Relaxed structures: FeCr2O4

One point defect at a time was put into FeCr2O4: Cr vacancy; Fe vacancy; Cr-on-Fe antisite. The perfect cell has 42 atoms. Its lattice was held, and the atoms relaxed.

FeCr2O4 (Cmcm), spin-polarized, relaxed in r2SCAN:
{"group": "Cmcm", "cell": {"a": 2.872, "b": 9.428, "c": 9.791}, "sites": [["Cr", "8f", 0, 0.3698, 0.0706], ["Fe", "4c", 0, 0.1236, 0.25], ["O", "4a", 0, 0, 0], ["O", "4c", 0, 0.4634, 0.25], ["O", "8f", 0, 0.2675, 0.6117]]}

A neutral Cr vacancy in FeCr2O4 (Cmcm), 42-atom cell, spin-polarized, relaxed in r2SCAN:
41
Lattice="4.3074 -4.7142 0 -4.3074 -4.7142 0 0 0 -9.7906" pbc="T T T"
O 1.372 -4.694 -9.695
Cr -0.139 -5.98 -9.11
Cr 2.872 -5.986 -9.093
O -1.319 -7.436 -8.653
O 1.352 -7.263 -8.692
O -0.277 -2.736 -8.659
Fe 1.368 -3.465 -7.691
O -0.005 -5.043 -7.358
Fe 0 -8.379 -7.346
O 2.866 -5.051 -7.35
Fe -1.504 -3.655 -7.321
O -2.877 -4.992 -7.227
O -1.305 -7.237 -6.006
O 1.548 -7.218 -6.016
O 0.1 -2.518 -6.003
Cr -2.783 -5.945 -5.597
Cr 0.084 -5.915 -5.611
Cr 2.961 -5.92 -5.591
O -1.335 -4.667 -4.957
O -4.223 -4.684 -4.938
O 1.521 -4.725 -4.838
Cr -2.785 -3.463 -4.245
Cr 2.96 -3.459 -4.206
Cr 0.091 -3.443 -4.194
O 0.117 -6.893 -3.83
O -1.35 -2.173 -3.805
O 1.57 -2.161 -3.8
Fe 1.428 -5.826 -2.582
O -0.01 -4.418 -2.483
O 2.858 -4.393 -2.476
O -2.888 -4.295 -2.494
Fe -1.614 -5.779 -2.155
Fe 0.072 -0.998 -2.054
O 1.357 -2.27 -1.188
O -0.06 -6.907 -1.108
O -1.528 -2.181 -1.103
Cr -2.93 -3.519 -0.65
Cr -0.059 -3.512 -0.708
Cr 2.8 -3.49 -0.687
O -1.457 -4.772 -0.252
O 4.199 -4.76 -0.215

A neutral Cr vacancy in FeCr2O4 (Cmcm), 42-atom cell, spin-polarized, relaxed in PBEsol:
41
Lattice="4.294 -4.6204 0 -4.294 -4.6204 0 0 0 -9.7019" pbc="T T T"
O 1.28 -4.609 -9.606
Cr 2.768 -5.857 -9.005
Cr -0.243 -5.827 -9.034
O 1.245 -7.125 -8.658
O -1.47 -7.226 -8.583
O -0.347 -2.647 -8.618
Fe 1.231 -3.315 -7.54
Fe -0.136 -8.21 -7.364
Fe -1.607 -3.569 -7.362
O 2.803 -4.977 -7.286
O -0.05 -4.933 -7.302
O -2.924 -4.898 -7.132
O -1.21 -7.095 -5.95
O 1.663 -7.066 -5.984
O 0.237 -2.456 -5.941
Cr 0.17 -5.804 -5.592
Cr -2.691 -5.79 -5.538
Cr 3.04 -5.802 -5.543
O -1.218 -4.599 -4.877
O -4.124 -4.624 -4.841
O 1.602 -4.638 -4.802
Cr -2.681 -3.417 -4.234
Cr 3.045 -3.42 -4.161
Cr 0.182 -3.382 -4.127
O 0.222 -6.774 -3.824
O -1.267 -2.149 -3.792
O 1.684 -2.137 -3.746
Fe 1.505 -5.774 -2.56
O 0.042 -4.365 -2.454
O -2.801 -4.187 -2.499
O 2.894 -4.304 -2.435
Fe -1.587 -5.75 -2.238
Fe 0.156 -0.86 -1.868
O 1.256 -2.252 -1.161
O -0.16 -6.778 -1.098
O -1.632 -2.14 -1.102
Cr -2.994 -3.475 -0.686
Cr -0.125 -3.472 -0.728
Cr 2.71 -3.409 -0.668
O -1.557 -4.673 -0.233
O 4.128 -4.612 -0.078

A neutral Fe vacancy in FeCr2O4 (Cmcm), 42-atom cell, spin-polarized, relaxed in r2SCAN:
{"group": "Amm2", "cell": {"a": 9.791, "b": 8.615, "c": 9.428}, "sites": [["Cr", "4c", 0.1808, 0, 0.7034], ["Cr", "4c", 0.3285, 0, 0.9689], ["Cr", "8f", 0.1812, 0.1676, 0.2019], ["Cr", "8f", 0.3209, 0.1647, 0.4632], ["Fe", "2a", 0, 0, 0.4477], ["Fe", "4d", 0, 0.169, 0.9551], ["Fe", "4e", 0.5, 0.1951, 0.718], ["O", "2a", 0, 0, 0.8004], ["O", "2b", 0.5, 0, 0.8624], ["O", "4c", 0.1397, 0, 0.0643], ["O", "4c", 0.2387, 0, 0.3344], ["O", "4c", 0.3607, 0, 0.6009], ["O", "4d", 0, 0.1721, 0.2951], ["O", "4e", 0.5, 0.1745, 0.3789], ["O", "8f", 0.1365, 0.1656, 0.5637], ["O", "8f", 0.2534, 0.1656, 0.8321], ["O", "8f", 0.3605, 0.175, 0.1002]]}

A neutral Fe vacancy in FeCr2O4 (Cmcm), 42-atom cell, spin-polarized, relaxed in PBEsol:
{"group": "Amm2", "cell": {"a": 9.702, "b": 8.588, "c": 9.241}, "sites": [["Cr", "4c", 0.1795, 0, 0.7025], ["Cr", "4c", 0.3289, 0, 0.9683], ["Cr", "8f", 0.1804, 0.167, 0.2048], ["Cr", "8f", 0.3219, 0.1648, 0.4606], ["Fe", "2a", 0, 0, 0.4609], ["Fe", "4d", 0, 0.1653, 0.9612], ["Fe", "4e", 0.5, 0.1976, 0.7154], ["O", "2a", 0, 0, 0.8001], ["O", "2b", 0.5, 0, 0.8615], ["O", "4c", 0.14, 0, 0.0645], ["O", "4c", 0.2462, 0, 0.3306], ["O", "4c", 0.3591, 0, 0.598], ["O", "4d", 0, 0.1675, 0.3], ["O", "4e", 0.5, 0.1745, 0.3791], ["O", "8f", 0.1368, 0.1673, 0.5628], ["O", "8f", 0.2527, 0.1639, 0.8305], ["O", "8f", 0.3606, 0.1748, 0.099]]}

A neutral Cr-on-Fe antisite in FeCr2O4 (Cmcm), 42-atom cell, spin-polarized, relaxed in PBEsol:
{"group": "Amm2", "cell": {"a": 9.702, "b": 8.588, "c": 9.241}, "sites": [["Cr", "2b", 0.5, 0, 0.2185], ["Cr", "4c", 0.1774, 0, 0.7044], ["Cr", "4c", 0.3231, 0, 0.9664], ["Cr", "8f", 0.179, 0.1676, 0.2046], ["Cr", "8f", 0.3195, 0.1673, 0.4603], ["Fe", "2a", 0, 0, 0.4581], ["Fe", "4d", 0, 0.1661, 0.9613], ["Fe", "4e", 0.5, 0.1558, 0.7053], ["O", "2a", 0, 0, 0.8006], ["O", "2b", 0.5, 0, 0.8703], ["O", "4c", 0.1388, 0, 0.0656], ["O", "4c", 0.2477, 0, 0.332], ["O", "4c", 0.3597, 0, 0.5994], ["O", "4d", 0, 0.1677, 0.2997], ["O", "4e", 0.5, 0.166, 0.3643], ["O", "8f", 0.1378, 0.1667, 0.564], ["O", "8f", 0.2506, 0.1647, 0.8331], ["O", "8f", 0.3628, 0.1707, 0.1019]]}
